WMoRu5Ir (C2)

This crystal was derived from WMoRu5Ag (Amm2; itself made from MoRu3 by substitution) by replacing Ag by Ir, then rearranging the Mo and W atoms into a pattern of space group C2.

r2SCAN: meta-GGA DFT (our DFT code), gave the structure
HSE06: hybrid DFT (our DFT code), at the r2SCAN geometry
MACE-MPA-0: machine-learned potential, relaxed for itself

Computing times, on virtual CPUs of a shared AMD EPYC server
Method | k-points | One run
r2SCAN (our DFT code) | 5×5×5 | 4.5 min on 4 CPUs
r2SCAN (VASP) | 5×5×5 | not given
HSE06 (our DFT code) | 5×5×5 | 4.4 min on 16 CPUs
MACE-MPA-0 | n/a | under 1 s on 1 CPU
One run is the wall time to compute the 24-atom cell from scratch, at fixed geometry with those k-points, plus any analysis of its bands, orbitals and charges, which differs between methods.

HSE06 tends to make a metal's bands too wide and its moments too large, so a GGA is often nearer to measurement. The density of states is a broadened average over interpolated bands, and can be 20% or more from the value at the Fermi level itself. The k-mesh alone can make changes of about 3% in the density of states, so its trend here is hardly resolved.

Monoclinic, C2 (No. 5), with a = 10.261 Å, b = 9.476 Å, c = 6.984 Å, β = 96.2°
Mo 4c (0.3330, 0.001, 2/3), 2b (0, 0.831, 1/2)
W 2a (0, 0.000, 0), 4c (0.1664, 0.332, 0.833)
Ru 4c (0.0840, 0.085, 0.667), 4c (0.4170, 0.085, 0.334), 4c (0.2504, 0.585, 0.001), 4c (0.3333, 0.334, 0.167), 2b (0, 0.334, 1/2), 4c (0.0835, 0.749, 0.168), 4c (0.2505, 0.249, 0.501), 4c (0.0828, 0.249, 0.166)
Ir 4c (0.1667, 0.000, 0.333), 2a (0, 0.501, 0)

Property | r2SCAN | HSE06 | MACE-MPA-0
Formation energy (eV/atom) | −0.147 | n/a | −0.143
Volume per atom (Å³) | 14.06 | n/a | 14.53
Density of states within 0.4 eV of E_F (states/eV per atom) | 0.81 | 0.63 | n/a

It has no band gap in r2SCAN, and the states at the Fermi level are mainly Ru d. It has none in HSE06 either.